WSn3Se8 (P3m1)

This crystal was modelled from MoSn3S8 (P3m1; itself made from SnS2 by substitution) by replacing S by Se, then replacing Mo by W.

How was it computed?
Structure relaxed by r2SCAN+rVV10 in the program VASP. Also run on that structure: the hybrid HSE06 (VASP) and LDA (GPAW). Relaxed separately: rev-vdW-DF2 (Quantum ESPRESSO).

Computing times, on virtual CPUs of a shared Intel Xeon server
Method | k-points | One run
r2SCAN+rVV10 (VASP) | 10×10×1 | not given
rev-vdW-DF2 (Quantum ESPRESSO) | 10×10×1 | not given
LDA (GPAW) | 10×10×1 | 2.9 min on 2 CPUs
MS2 (GPAW) | 10×10×1 | 15 min on 6 CPUs
MS1 (VASP) | 10×10×1 | not given
HSE06 (VASP) | 10×10×1 | not given
One run is the wall time to compute the 12-atom cell from scratch, at fixed geometry with those k-points, plus any analysis of its bands, orbitals and charges, which differs between methods. HSE06 (VASP) takes its exact exchange from every second k-point along each axis.

A machine-learned potential finds that this structure, once disturbed, distorts and gains at least 51 meV per atom. HSE06 tends to make a metal's bands too wide and its moments too large, so a GGA is often nearer to measurement. The density of states is a broadened average over interpolated bands, and can be 20% or more from the value at the Fermi level itself. A review of the runs doubts the density of states, as the average over energy may be far from the value at the Fermi level itself, and can even change the other way.

Where are the atoms?
The crystal is trigonal (P3m1). Its primitive cell in POSCAR format:
WSn3Se8
1.0
3.7281 0 0
-1.8641 3.2287 0
0 0 25.0136
Se W Sn
8 1 3
Direct
0 0 0.3725
0.6667 0.3333 0.1224
0.3333 0.6667 0.0048
0.3333 0.6667 0.2437
0 0 0.8806
0.6667 0.3333 0.6264
0.3333 0.6667 0.4976
0.3333 0.6667 0.7518
0 0 0.0637
0.6667 0.3333 0.3082
0.6667 0.3333 0.8162
0 0 0.562

What does the calculation predict?
Property | r2SCAN+rVV10 | HSE06 | rev-vdW-DF2 | LDA
Formation energy (eV/atom) | −0.343 | n/a | −0.253 | n/a
Volume per atom (Å³) | 25.09 | n/a | 25.07 | n/a
Density of states within 0.4 eV of E_F (states/eV per atom) | 0.20 | 0.13 | 0.27 | 0.26

It has no band gap in r2SCAN+rVV10, and the states at the Fermi level are mainly W d and Se p. It has none in HSE06 either.